Crystal record: CaTlBi (F-43m)

CaTlBi was modelled from CaAuBi (F-43m) by replacing Au by Tl.

Method
We optimised the atoms and lattice with plane-wave PBEsol in GPAW, keeping the symmetry. For comparison we relaxed it with the machine-learned potential PET-MAD-S 1.6, r2SCAN (VASP) and PBE+D3 (VASP).

Computing times, on virtual CPUs of a shared server
Method | k-points | One run
PBEsol (GPAW) | 9×9×9 | 46 s on 2 CPUs
PBE+D3 (VASP) | 9×9×9 | not given
r2SCAN (VASP) | 9×9×9 | not given
PET-MAD-S 1.6 | n/a | under 1 s on 1 CPU
One run is the wall time to compute the 3-atom cell from scratch, at fixed geometry with those k-points, plus any analysis of its bands, orbitals and charges, which differs between methods.

A machine-learned potential finds that this structure, once disturbed, distorts and gains at least 120 meV per atom. The density of states is a broadened average over interpolated bands, and can be 20% or more from the value at the Fermi level itself. The orbitals' densities at the program's own Fermi level add up to more than the PBEsol density of states. Two such values in three are over 10% too low, and some by half. PBEsol: This metal's shear constants change too much with the k-mesh or smearing to give. The Fermi velocity is from interpolated bands, which at times puts it 10 to 20% too low.

Structure
The crystal is cubic (F-43m). Its primitive cell in POSCAR format:
CaTlBi
1.0
0 3.6958 3.6958
3.6958 0 3.6958
3.6958 3.6958 0
Ca Tl Bi
1 1 1
Direct
0 0 0
0.25 0.25 0.25
0.5 0.5 0.5

Stability
At 0 K, PBEsol in the program Quantum ESPRESSO finds no imaginary vibration at the zone centre, though PET-MAD-S 1.6 finds it unstable against strain.

Properties
Property | PBEsol | PET-MAD-S 1.6 | r2SCAN | PBE+D3
Formation energy (eV/atom) | −0.303 | −0.315 | n/a | −0.312
Volume per atom (Å³) | 33.65 | 34.89 | 34.93 | 34.47
Density of states at E_F (states/eV per atom) | 0.46 | n/a | 0.41 | 0.46
Highest phonon at Γ (cm⁻¹) | 126 | 104 | 118 | 119
Mean Fermi velocity (10⁵ m/s) | 6.1 | n/a | 5.8 | 6.0

It has no band gap in PBEsol.